Crystal record: CuAlAsBr (Cc)

The starting structure is that of CuGaSe2 (I-42d), with Ga replaced by Al and Se replaced by equal parts of As and Br in one ordered arrangement.

The geometry is from PBEsol (our DFT code, 420 eV cutoff) under symmetry constraints. Single-point runs followed with the hybrid HSE03 (our DFT code). Values from the machine-learned potential PET-MAD-S 1.6 follow a separate relaxation.

Computing times, on virtual CPUs of a shared Intel Xeon (Granite Rapids) server
Method | k-points | One run
PBEsol (our DFT code) | 5×5×4 | 1.8 min on 1 CPU
SCAN (GPAW) | 5×5×4 | not given
HSE03 (our DFT code) | 3×3×3 | 5.7 min on 1 CPU
PET-MAD-S 1.6 | n/a | under 1 s on 1 CPU
One run is the wall time to compute the 8-atom cell from scratch, at fixed geometry with those k-points, plus any analysis of its bands, orbitals and charges, which differs between methods.

The HSE03 k-mesh misses a band edge, which was reached by a step of 0.09 eV along the PBEsol bands. The formation energy's elemental references include the Br2 molecule.

The crystal is monoclinic (Cc). Its primitive cell in fractional coordinates:
a, b, c = 5.707, 5.707, 7.011 Å; α, β, γ = 114.42°, 114.42°, 88.38°
Al 0.4267 0.7413 0.4817
Al 0.7413 0.4267 0.9817
Cu 0.0647 0.3372 0.5378
Cu 0.3372 0.0647 0.0378
As 0.1262 0.3402 0.2359
As 0.3402 0.1262 0.7359
Br 0.836 0.6276 0.7447
Br 0.6276 0.836 0.2447

Al has 2 As at 2.38 and 2 Br at 2.57 to 2.59 Å; Cu has 2 As at 2.29 to 2.31 and 2 Br at 2.45 to 3.15 Å.

Property | Method and value
Band gap (eV) | PBEsol gives 0.52, HSE03 gives 1.31
Formation energy (eV/atom) | PBEsol gives −0.264, PET-MAD-S 1.6 gives −0.382
Volume per atom (Å³) | PBEsol gives 23.31, PET-MAD-S 1.6 gives 23.91
Bulk modulus (GPa) | PBEsol gives 33, PET-MAD-S 1.6 gives 31
Harmonic-mean electron mass (m_e) | PBEsol gives 0.122
Harmonic-mean hole mass (m_e) | PBEsol gives 0.38

In PBEsol the gap is indirect; the valence edge is mainly As p and Cu d.

At 0 K, PBEsol finds no imaginary vibration at the zone centre.